Relaxed structures: CoGa3

Films of CoGa3 with (100) faces were cut to different thicknesses. Each has the bulk's composition, and bare surfaces. The in-plane lattice was held at the bulk's, and all atoms relaxed.

CoGa3 (P42/mnm), relaxed in PBE (GPAW):
{"group": "P4_2/mnm", "cell": {"a": 6.274, "c": 6.486}, "sites": [["Co", "4g", 0.155, 0.845, 0], ["Ga", "4c", 0, 0.5, 0], ["Ga", "8j", 0.1526, 0.1526, 0.2434]]}

The (100) surface of CoGa3 (P42/mnm), 6.3 Å film, relaxed in PBE (GPAW):
16
Lattice="6.2737 0 0 0 6.4869 0 0 0 18.0815" pbc="T T F"
Ga 0.58 1.92 6.702
Ga 0.58 4.566 6.702
Co 5.348 0 6.876
Ga 3.081 0 7.062
Ga 3.85 3.243 7.113
Co 1.086 0 8.282
Ga 5.285 1.384 8.858
Ga 5.285 5.103 8.858
Ga 2.149 1.86 9.224
Ga 2.149 4.627 9.224
Co 4.223 3.243 9.799
Ga 0.713 0 10.968
Ga 6.218 3.243 11.02
Co 2.211 3.243 11.205
Ga 3.716 1.323 11.38
Ga 3.716 5.164 11.38

The (100) surface of CoGa3 (P42/mnm), 9.4 Å film, relaxed in PBE (GPAW):
24
Lattice="6.2737 0 0 0 6.4869 0 0 0 21.2186" pbc="T T F"
Ga 0.926 1.673 6.515
Ga 0.926 4.814 6.515
Co 5.413 0 6.697
Ga 3.094 0 7.188
Ga 3.076 3.243 7.274
Ga 5.232 1.562 8.434
Ga 5.232 4.925 8.434
Co 1.001 0 8.519
Ga 2.188 1.716 9.567
Ga 2.188 4.771 9.567
Co 4.105 3.243 9.651
Ga 0 0 10.609
Ga 0 3.243 10.609
Co 2.169 3.243 11.567
Ga 4.086 1.716 11.652
Ga 4.086 4.771 11.652
Co 5.273 0 12.699
Ga 1.041 1.562 12.785
Ga 1.041 4.925 12.785
Ga 3.198 3.243 13.944
Ga 3.18 0 14.031
Co 0.861 0 14.522
Ga 5.348 1.673 14.703
Ga 5.348 4.814 14.703

The (100) surface of CoGa3 (P42/mnm), 12.5 Å film, relaxed in PBE (GPAW):
32
Lattice="6.2737 0 0 0 6.4869 0 0 0 24.3556" pbc="T T F"
Ga 0.966 1.588 6.425
Ga 0.966 4.898 6.425
Co 5.419 0 6.668
Ga 3.104 0 7.172
Ga 2.967 3.243 7.296
Ga 5.265 1.569 8.397
Ga 5.265 4.918 8.397
Co 0.992 0 8.532
Ga 2.205 1.69 9.568
Co 4.114 3.243 9.621
Ga 2.205 4.797 9.568
Ga 0.008 0 10.613
Ga 0.027 3.243 10.558
Ga 4.121 1.695 11.567
Co 2.172 3.243 11.583
Ga 4.121 4.791 11.567
Co 5.309 0 12.773
Ga 0.984 1.548 12.788
Ga 0.984 4.939 12.788
Ga 3.145 3.243 13.742
Ga 3.164 0 13.798
Co 0.978 0 14.735
Ga 5.342 1.553 14.787
Ga 5.342 4.934 14.787
Co 4.129 3.243 15.823
Ga 2.128 1.675 15.959
Ga 2.128 4.812 15.959
Ga 6.103 0 17.06
Ga 6.241 3.243 17.184
Co 2.282 3.243 17.687
Ga 4.103 1.655 17.93
Ga 4.103 4.832 17.93

The (100) surface of CoGa3 (P42/mnm), 15.7 Å film, relaxed in PBE (GPAW):
40
Lattice="6.2737 0 0 0 6.4869 0 0 0 27.4926" pbc="T T F"
Ga 1.025 1.58 6.419
Ga 1.025 4.907 6.419
Co 5.473 0 6.66
Ga 3.16 0 7.177
Ga 3.035 3.243 7.276
Ga 5.323 1.558 8.398
Ga 5.323 4.929 8.398
Co 1.043 0 8.537
Ga 2.265 1.692 9.556
Co 4.177 3.243 9.609
Ga 2.265 4.795 9.556
Ga 0.09 3.243 10.517
Ga 0.088 0 10.639
Ga 4.17 1.715 11.564
Co 2.226 3.243 11.561
Ga 4.17 4.772 11.564
Co 5.305 0 12.769
Ga 0.954 1.623 12.801
Ga 0.954 4.864 12.801
Ga 3.137 0 13.746
Ga 3.137 3.243 13.746
Co 0.968 0 14.724
Ga 5.32 1.623 14.691
Ga 5.32 4.864 14.691
Ga 2.103 1.715 15.929
Co 4.048 3.243 15.932
Ga 2.103 4.772 15.929
Ga 6.186 0 16.853
Ga 6.183 3.243 16.975
Ga 4.009 1.692 17.937
Co 2.097 3.243 17.884
Ga 4.009 4.795 17.937
Co 5.231 0 18.955
Ga 0.951 1.558 19.095
Ga 0.951 4.929 19.095
Ga 3.239 3.243 20.216
Ga 3.113 0 20.316
Co 0.801 0 20.833
Ga 5.249 1.58 21.073
Ga 5.249 4.907 21.073
